Crystal record: Sc2AsPSe6Te2 (P1)

This crystal was derived from GaPSe3Te (P1) by replacing 50% of the P by As in an ordered pattern, then replacing Ga by Sc.

Our DFT code relaxed the cell in PBEsol, with our DFT code's soft PAW datasets, plane waves to 420 eV, Gaussian smearing of 0.02 eV. That geometry also served for the hybrid HSE06 (VASP).

Computing times, on virtual CPUs of a shared Intel Xeon server
Method | k-points | One run
PBEsol (our DFT code) | 4×4×3 | 2.9 min on 1 CPU
r2SCAN50 (our DFT code) | 2×2×2 | 2.3 min on 2 CPUs
HSE06 (VASP) | 2×2×2 | not given
One run is the wall time to compute the 12-atom cell from scratch, at fixed geometry with those k-points, plus any analysis of its bands, orbitals and charges, which differs between methods.

An atom moved by 1.2 Å as the cell relaxed, so its bonds may not be those that it was built with. The cell's proportions changed by 68% as it relaxed. Spin-orbit coupling is left out of the properties listed below, though the crystal holds Te. The formation energy's elemental references include orthorhombic P.

Triclinic, P1 (No. 1), with a = 5.561 Å, b = 5.900 Å, c = 9.891 Å, α = 88.7°, β = 87.0°, γ = 87.5°
As (0.994, 0.484, 0.265)
P (0.490, 0.971, 0.758)
Sc (0.866, 0.155, 0.001), (0.380, 0.632, 0.500)
Se (0.396, 0.611, 0.766), (0.940, 0.091, 0.252), (0.891, 0.619, 0.488), (0.374, 0.149, 0.951), (0.419, 0.501, 0.253), (0.895, 0.934, 0.768)
Te (0.412, 0.133, 0.530), (0.887, 0.670, 0.017)

Band gap (eV): PBEsol gives 0.40, HSE06 gives 1.12
Formation energy (eV/atom): PBEsol gives −0.519
Volume per atom (Å³): PBEsol gives 26.98
Bulk modulus (GPa): PBEsol gives 19

In PBEsol the gap is nearly direct; the valence edge is mainly Se p and Te p; the conduction edge is mainly Se p and Sc d. r2SCAN50 typically makes a semiconductor's gap 2.2 eV too wide. The hybrid r2SCAN50 in our DFT code disagrees on the band gap, giving 3.12 eV. The machine-learned potential PET-OMat-S disagrees on the volume per atom, giving 29.78 Å³. r2SCAN in our DFT code has no result, as it relaxes the parent to another structure. r2SCAN in the program VASP has no result, as it relaxes the parent to another structure.

At 0 K, PBEsol finds no imaginary vibration at the zone centre.